Relaxed structures: In3Ga4As7

One point defect at a time was put into In3Ga4As7: As vacancy (site 1 of 7); Ga-on-In antisite (site 2 of 3). The perfect cell has 42 atoms. Its lattice was held, and the atoms relaxed.

In3Ga4As7 (Cm), relaxed in PBE (VASP):
{"group": "Cm", "cell": {"a": 7.28, "b": 4.203, "c": 24.176, "beta": 95.76}, "sites": [["As", "2a", 0.0358, 0.5, 0.6072], ["As", "2a", 0.1064, 0, 0.3192], ["As", "2a", 0.1771, 0.5, 0.0312], ["As", "2a", 0.2478, 0, 0.7432], ["As", "2a", 0.3238, 0.5, 0.4716], ["As", "2a", 0.3946, 0, 0.1837], ["As", "2a", 0.4652, 0.5, 0.8957], ["Ga", "2a", 0.0703, 0.5, 0.7108], ["Ga", "2a", 0.3583, 0.5, 0.5748], ["Ga", "2a", 0.4289, 0, 0.2869], ["Ga", "2a", 0.4996, 0.5, 0.9989], ["In", "2a", 0.1434, 0, 0.4302], ["In", "2a", 0.2141, 0.5, 0.1422], ["In", "2a", 0.2847, 0, 0.8542]]}

A neutral As vacancy (site 1 of 7) in In3Ga4As7 (Cm), 42-atom cell, spin-polarized, relaxed in PBE (VASP):
41
Lattice="0 7.2795 0 6.3042 3.6398 0 -2.1014 -1.2133 -24.0536" pbc="T T T"
Ga 4.204 2.427 -23.808
As 0.03 0.017 -23.375
As 2.075 3.656 -23.373
As 4.204 7.249 -23.373
In 0.002 0.001 -20.667
In 2.102 3.641 -20.666
In 4.204 7.279 -20.666
As 2.104 1.215 -19.672
As -0.001 4.855 -19.673
As 4.204 4.852 -19.673
Ga 2.099 1.212 -17.166
Ga 0.001 4.852 -17.166
Ga 4.203 4.855 -17.166
As 0 2.425 -16.384
As 4.202 2.426 -16.389
As 2.1 6.067 -16.384
In 0 2.423 -13.692
In 4.206 2.428 -13.696
In 2.098 6.068 -13.692
As -0.001 0 -12.688
As 2.102 3.64 -12.705
As 4.203 7.28 -12.705
Ga -0.002 -0.001 -10.183
Ga 2.101 3.639 -10.207
Ga 4.202 7.28 -10.207
As 2.11 1.218 -9.419
As -0.001 4.84 -9.416
As 4.192 4.859 -9.416
Ga 2.086 1.205 -6.909
Ga 4.214 4.845 -6.904
Ga -0.001 4.867 -6.904
As 0 2.409 -6.113
As 4.213 2.432 -6.116
As 2.086 6.075 -6.113
In 0.017 1.986 -3.406
In 4.56 2.633 -3.407
In 1.728 6.301 -3.406
As 2.096 3.654 -2.661
As 4.213 7.268 -2.661
Ga 2.102 3.642 -0.2
Ga 4.205 7.279 -0.2

A neutral Ga-on-In antisite (site 2 of 3) in In3Ga4As7 (Cm), 42-atom cell, relaxed in PBE (VASP):
42
Lattice="0 7.2795 0 6.3042 3.6398 0 -2.1014 -1.2133 -24.0536" pbc="T T T"
As -0.003 0.002 -23.284
As 2.102 3.636 -23.284
As 4.204 7.28 -23.284
In -0.007 0.004 -20.603
In 2.102 3.631 -20.603
In 4.21 7.283 -20.603
As 0.01 4.859 -19.594
As 4.192 4.859 -19.593
As 2.101 8.48 -19.593
Ga 0.015 4.862 -17.1
Ga 4.188 4.862 -17.1
Ga 2.102 8.475 -17.1
As 0 2.426 -16.36
As 4.203 2.426 -16.36
As 2.101 6.066 -16.221
In 0.001 2.427 -13.695
In 4.203 2.427 -13.695
Ga 2.102 6.067 -13.679
As 2.102 3.753 -12.774
As 0.099 7.223 -12.774
As 4.105 7.223 -12.774
Ga 2.102 3.664 -10.278
Ga 0.021 7.268 -10.278
Ga 4.183 7.268 -10.279
As 2.101 1.227 -9.489
As -0.012 4.846 -9.489
As 4.215 4.846 -9.489
Ga 2.101 1.22 -6.989
Ga -0.006 4.85 -6.989
Ga 4.209 4.849 -6.989
As -0.001 2.426 -6.192
As 4.202 2.426 -6.192
As 2.101 6.066 -6.209
In -0.001 2.427 -3.515
In 2.103 6.067 -3.528
In 4.203 9.705 -3.515
As 2.101 3.642 -2.512
As 0.002 7.278 -2.512
As 4.2 7.278 -2.506
Ga 2.101 3.641 -0.022
Ga 0.001 7.279 -0.022
Ga 4.201 7.279 -0.014
